Relaxed structures: Al5P3As2

One point defect at a time was put into Al5P3As2: Al-on-P antisite (site 1 of 2); As vacancy. The perfect cell has 50 atoms. Its lattice was held, and the atoms relaxed.

A neutral Al-on-P antisite (site 1 of 2) in Al5P3As2 (I-4m2), 50-atom cell, spin-polarized, relaxed in r2SCAN:
50
Lattice="-2.7801 0 -8.3403 -8.3403 0 2.7801 -5.5602 13.8781 -2.7801" pbc="T T T"
P -6.95 9.648 -9.73
As -9.732 12.427 -9.731
Al -5.374 2.857 -8.263
Al -8.502 5.66 -8.279
Al -11.12 8.338 -8.34
Al -5.576 8.295 -8.343
Al -8.345 10.99 -8.339
Al -11.12 13.874 -8.34
As -6.932 1.454 -6.963
P -6.959 6.934 -6.957
P -9.8 4.227 -6.929
P -4.099 4.255 -6.868
P -12.468 6.99 -6.929
P -9.719 9.649 -6.944
As -12.508 12.427 -6.949
As -6.975 12.425 -6.941
Al -8.374 2.876 -5.602
Al -5.56 5.587 -5.56
Al -8.329 8.299 -5.557
Al -11.124 10.985 -5.558
Al -5.56 10.998 -5.56
Al -13.929 13.84 -5.563
Al -11.127 5.604 -5.529
P -7.022 4.255 -4.252
As -9.73 1.432 -4.17
As -4.188 1.454 -4.157
P -4.162 6.934 -4.164
P -9.73 6.964 -4.17
P -12.524 9.642 -4.173
P -6.937 9.642 -4.167
As -9.73 12.421 -4.17
Al -5.746 2.857 -2.857
Al -2.8 0.001 -2.772
Al -8.334 5.604 -2.812
Al -11.132 8.299 -2.784
Al -5.544 8.295 -2.778
Al -8.337 10.985 -2.782
Al -11.086 2.876 -2.739
As -6.994 1.385 -1.389
As -1.346 1.385 -1.391
P -9.66 4.227 -1.412
Al -4.17 4.181 -1.39
P -6.993 6.99 -1.411
P -9.742 9.649 -1.396
As -12.485 12.425 -1.399
Al -10.959 5.66 -0.061
Al -5.54 0.001 -0.008
Al -8.34 2.859 0
Al -11.115 10.99 -0.001
Al -13.872 13.84 0.003

A neutral Al-on-P antisite (site 1 of 2) in Al5P3As2 (I-4m2), 50-atom cell, spin-polarized, relaxed in PBEsol:
50
Lattice="-2.7776 0 -8.3329 -8.3329 0 2.7776 -5.5553 13.8549 -2.7776" pbc="T T T"
P -6.944 9.629 -9.722
As -9.726 12.404 -9.723
Al -5.36 2.858 -8.256
Al -8.492 5.647 -8.28
Al -11.111 8.323 -8.333
Al -5.574 8.278 -8.335
Al -8.34 10.964 -8.333
Al -16.634 13.814 -8.329
As -6.924 1.461 -6.96
P -6.953 6.918 -6.954
P -9.795 4.227 -6.923
P -4.092 4.255 -6.858
P -12.456 6.982 -6.921
P -9.709 9.627 -6.937
As -12.495 12.404 -6.943
As -6.973 12.401 -6.934
Al -5.555 0 -5.555
Al -8.37 2.879 -5.601
Al -5.555 5.582 -5.555
Al -8.319 8.281 -5.553
Al -11.115 10.957 -5.553
Al -5.555 10.975 -5.555
Al -13.92 13.814 -5.559
Al -11.118 5.6 -5.524
P -7.019 4.255 -4.252
As -9.722 1.435 -4.166
As -4.187 1.461 -4.151
P -4.158 6.918 -4.157
P -9.722 6.954 -4.166
P -12.516 9.62 -4.169
P -6.928 9.62 -4.164
As -9.722 12.393 -4.166
Al -5.751 2.858 -2.854
Al -2.802 0.001 -2.77
Al -8.325 5.6 -2.809
Al -11.125 8.281 -2.78
Al -5.537 8.278 -2.776
Al -8.328 10.957 -2.78
Al -11.073 2.879 -2.732
As -6.99 1.381 -1.386
As -1.343 1.381 -1.392
P -9.648 4.227 -1.41
Al -4.166 4.174 -1.389
P -6.988 6.982 -1.412
P -9.735 9.627 -1.396
As -12.471 12.401 -1.399
Al -10.952 5.647 -0.053
Al -5.531 0.001 -0.008
Al -8.333 2.862 0
Al -11.104 10.964 0

A neutral As vacancy in Al5P3As2 (I-4m2), 50-atom cell, spin-polarized, relaxed in r2SCAN:
49
Lattice="-2.7801 0 -8.3403 -8.3403 0 2.7801 -5.5602 13.8781 -2.7801" pbc="T T T"
Al -8.386 13.853 -11.043
P -6.948 9.656 -9.708
As -9.899 12.474 -9.609
Al -5.545 2.858 -8.327
Al -8.34 5.592 -8.34
Al -5.585 8.286 -8.315
Al -8.34 11.03 -8.34
Al -13.701 10.975 -8.131
Al -11.392 13.865 -8.076
As -6.782 12.474 -7.071
P -9.754 4.244 -6.973
P -4.162 4.232 -6.952
P -12.51 6.968 -6.95
P -9.733 9.656 -6.973
As -6.968 1.423 -6.937
P -6.968 6.936 -6.927
Al -11.32 10.975 -5.769
Al -13.629 13.865 -5.824
Al -8.37 2.894 -5.588
Al -11.127 5.602 -5.566
Al -5.565 5.578 -5.552
Al -8.294 13.853 -5.638
Al -8.348 8.319 -5.545
As -9.826 12.408 -4.324
As -9.713 1.429 -4.174
As -4.187 1.429 -4.167
P -6.95 4.212 -4.17
P -9.728 6.947 -4.165
P -4.173 6.947 -4.175
P -12.52 9.651 -4.178
P -6.95 9.69 -4.17
Al -11.12 2.868 -2.78
Al -5.531 2.894 -2.752
Al -8.335 5.578 -2.788
Al -11.12 8.306 -2.78
Al -5.553 8.319 -2.795
Al -8.399 11.023 -2.811
Al -11.12 13.85 -2.78
Al -13.842 11.023 -2.749
As -6.933 1.423 -1.403
As -1.39 1.398 -1.39
P -9.738 4.232 -1.388
P -4.146 4.244 -1.368
P -6.933 6.936 -1.413
P -9.72 9.651 -1.382
As -12.415 12.408 -1.236
Al -8.355 2.858 -0.013
Al -11.113 5.602 0.006
Al -8.315 8.286 -0.025

A neutral As vacancy in Al5P3As2 (I-4m2), 50-atom cell, spin-polarized, relaxed in PBEsol:
49
Lattice="-2.7776 0 -8.3329 -8.3329 0 2.7776 -5.5553 13.8549 -2.7776" pbc="T T T"
Al -8.38 13.822 -11.025
P -6.938 9.645 -9.7
As -9.908 12.454 -9.591
Al -5.536 2.853 -8.318
Al -8.333 5.584 -8.333
Al -5.585 8.275 -8.303
Al -8.333 11.01 -8.333
Al -13.646 10.97 -8.081
Al -11.406 13.823 -8.047
As -6.758 12.454 -7.075
P -9.749 4.239 -6.97
P -9.728 9.645 -6.966
As -6.959 1.413 -6.928
P -4.156 4.229 -6.947
P -6.966 6.926 -6.917
P -12.499 6.966 -6.944
Al -11.353 10.97 -5.807
Al -13.593 13.823 -5.841
Al -8.365 2.889 -5.587
Al -11.118 5.599 -5.563
Al -8.285 13.822 -5.64
Al -5.562 5.568 -5.546
Al -8.344 8.311 -5.538
As -9.835 12.376 -4.344
As -9.699 1.42 -4.165
As -4.189 1.42 -4.168
P -6.944 4.2 -4.166
P -9.718 6.938 -4.159
P -4.17 6.938 -4.174
P -12.507 9.64 -4.179
P -6.944 9.679 -4.166
Al -11.111 2.865 -2.778
Al -8.326 5.568 -2.787
Al -11.111 8.297 -2.778
Al -5.545 8.311 -2.795
Al -8.403 11.006 -2.816
Al -11.111 13.817 -2.778
Al -5.523 2.889 -2.746
Al -13.819 11.006 -2.739
As -6.929 1.413 -1.404
As -1.389 1.388 -1.389
P -9.732 4.229 -1.386
P -4.139 4.239 -1.363
P -6.922 6.926 -1.416
P -9.714 9.64 -1.376
As -12.386 12.376 -1.211
Al -8.352 2.853 -0.015
Al -11.103 5.599 0.008
Al -8.303 8.275 -0.03
